Relaxed structures: Ti4AuAsN2

In Ti4AuAsN2, every N atom was replaced by C or O. Each began in the structure of Ti4AuAsN2, and the atoms and the lattice relaxed within its symmetry.

Ti4AuAsN2 (P-6m2), relaxed in LDA (Quantum ESPRESSO):
{"group": "P-6m2", "cell": {"a": 3.046, "c": 12.439}, "sites": [["As", "1b", 0, 0, 0.5], ["Au", "1e", "2/3", "1/3", 0], ["N", "2h", "1/3", "2/3", 0.2604], ["Ti", "2g", 0, 0, 0.1751], ["Ti", "2i", "2/3", "1/3", 0.3509]]}

Ti4AuAsC2 (P-6m2), relaxed in LDA (Quantum ESPRESSO):
{"group": "P-6m2", "cell": {"a": 3.062, "c": 12.713}, "sites": [["As", "1b", 0, 0, 0.5], ["Au", "1e", "2/3", "1/3", 0], ["C", "2h", "1/3", "2/3", 0.2594], ["Ti", "2g", 0, 0, 0.1709], ["Ti", "2i", "2/3", "1/3", 0.3496]]}

Ti4AuAsO2 (P-6m2), relaxed in LDA (Quantum ESPRESSO):
{"group": "P-6m2", "cell": {"a": 3.119, "c": 11.967}, "sites": [["As", "1b", 0, 0, 0.5], ["Au", "1e", "2/3", "1/3", 0], ["O", "2h", "1/3", "2/3", 0.2583], ["Ti", "2g", 0, 0, 0.1739], ["Ti", "2i", "2/3", "1/3", 0.3479]]}

Ti4AuAsC2 (P-6m2), held on the lattice of Ti4AuAsN2, relaxed in LDA (Quantum ESPRESSO):
{"group": "P-6m2", "cell": {"a": 3.046, "c": 12.437}, "sites": [["As", "1b", 0, 0, 0.5], ["Au", "1e", "2/3", "1/3", 0], ["C", "2h", "1/3", "2/3", 0.2591], ["Ti", "2g", 0, 0, 0.1696], ["Ti", "2i", "2/3", "1/3", 0.3505]]}
